Relaxed structures: BaCaZn

Films of BaCaZn with (010) faces were cut to different thicknesses. Each has the bulk's composition, and bare surfaces. Indices refer to the conventional cell of the ordered crystal (C2/m). The in-plane lattice was held at the bulk's, and all atoms relaxed.

The (010) surface of BaCaZn (C2/m), 4.4 Å film, relaxed in r2SCAN:
12
Lattice="16.1241 0.1233 0 -0.8845 6.3624 0 0 0 15.2177" pbc="T T F"
Ba 10.233 2.133 6.215
Ba 5.007 4.353 6.215
Ca 1.111 1.808 6.599
Ca 14.128 4.677 6.599
Zn 4.1 0.869 6.7
Zn 11.139 5.616 6.7
Zn 3.52 2.374 8.518
Zn 11.72 4.112 8.518
Ca 6.508 1.434 8.619
Ca 8.731 5.051 8.619
Ba 13.511 1.234 9.002
Ba 1.728 5.252 9.002

The (010) surface of BaCaZn (C2/m), 4.4 Å film, relaxed in PBEsol:
12
Lattice="15.8009 -0.0001 0 -0.9146 6.2591 0 0 0 15.2177" pbc="T T F"
Ba 9.983 2.048 6.28
Ba 4.903 4.211 6.28
Ca 1.072 1.795 6.597
Ca 13.815 4.464 6.597
Zn 4.018 0.796 6.685
Zn 10.868 5.463 6.685
Zn 3.425 2.333 8.533
Zn 11.461 3.926 8.533
Ca 6.372 1.335 8.621
Ca 8.515 4.924 8.621
Ba 13.261 1.081 8.938
Ba 1.626 5.178 8.938

The (010) surface of BaCaZn (C2/m), 6.7 Å film, relaxed in r2SCAN:
18
Lattice="16.1241 0.1233 0 -0.8845 6.3624 0 0 0 17.4354" pbc="T T F"
Ba 10.235 2.021 6.272
Ba 5.005 4.465 6.272
Ca 1.157 1.78 6.585
Ca 14.082 4.705 6.585
Zn 4.197 1.103 6.767
Zn 11.043 5.383 6.767
Ba 13.663 1.323 8.718
Ca 6.569 1.484 8.718
Zn 3.454 2.448 8.718
Zn 11.786 4.038 8.718
Ca 8.671 5.002 8.718
Ba 1.576 5.163 8.718
Zn 4.197 1.103 10.669
Zn 11.043 5.383 10.669
Ca 1.157 1.78 10.851
Ca 14.082 4.705 10.851
Ba 10.235 2.021 11.164
Ba 5.005 4.465 11.164

The (010) surface of BaCaZn (C2/m), 6.7 Å film, relaxed in PBEsol:
18
Lattice="15.8009 -0.0001 0 -0.9146 6.2591 0 0 0 17.4354" pbc="T T F"
Ba 10.004 1.943 6.34
Ba 4.882 4.316 6.34
Ca 1.115 1.76 6.612
Ca 13.771 4.499 6.612
Zn 4.12 1.004 6.776
Zn 10.766 5.255 6.776
Ba 13.409 1.177 8.718
Ca 6.437 1.386 8.718
Zn 3.362 2.403 8.718
Zn 11.524 3.856 8.718
Ca 8.45 4.873 8.718
Ba 1.478 5.082 8.718
Zn 4.12 1.004 10.659
Zn 10.766 5.255 10.659
Ca 1.115 1.76 10.823
Ca 13.771 4.499 10.823
Ba 10.004 1.943 11.095
Ba 4.882 4.316 11.095

The (010) surface of BaCaZn (C2/m), 8.9 Å film, relaxed in r2SCAN:
24
Lattice="16.1241 0.1233 0 -0.8845 6.3624 0 0 0 19.6531" pbc="T T F"
Ba 10.188 2.114 6.198
Ba 5.052 4.372 6.198
Ca 1.148 1.725 6.599
Ca 14.091 4.76 6.599
Zn 4.21 0.983 6.734
Zn 11.03 5.503 6.734
Zn 3.474 2.189 8.747
Zn 11.766 4.297 8.747
Ba 13.618 1.389 8.765
Ca 6.54 1.47 8.758
Ca 8.699 5.016 8.758
Ba 1.622 5.096 8.765
Zn 4.146 1.054 10.906
Ca 1.079 1.773 10.895
Ba 10.126 1.977 10.888
Ba 5.113 4.509 10.888
Ca 14.16 4.713 10.895
Zn 11.094 5.432 10.906
Zn 3.41 2.26 12.919
Zn 11.83 4.226 12.919
Ca 6.472 1.518 13.054
Ca 8.768 4.968 13.054
Ba 13.556 1.253 13.455
Ba 1.684 5.233 13.455

The (010) surface of BaCaZn (C2/m), 8.9 Å film, relaxed in PBEsol:
24
Lattice="15.8009 -0.0001 0 -0.9146 6.2591 0 0 0 19.6531" pbc="T T F"
Ba 9.92 2.034 6.334
Ba 4.966 4.225 6.334
Ca 1.111 1.711 6.652
Ca 13.775 4.548 6.652
Zn 4.146 0.888 6.757
Zn 10.741 5.371 6.757
Ba 13.33 1.236 8.761
Ca 6.41 1.374 8.823
Zn 3.392 2.164 8.755
Zn 11.495 4.095 8.755
Ca 8.476 4.885 8.823
Ba 1.556 5.023 8.761
Ca 1.033 1.756 10.83
Ca 13.853 4.503 10.83
Zn 4.051 0.965 10.898
Ba 9.914 1.894 10.892
Ba 4.972 4.365 10.892
Zn 10.835 5.294 10.898
Zn 3.298 2.241 12.896
Zn 11.589 4.018 12.896
Ca 6.332 1.419 13.001
Ca 8.554 4.84 13.001
Ba 13.324 1.095 13.319
Ba 1.563 5.164 13.319
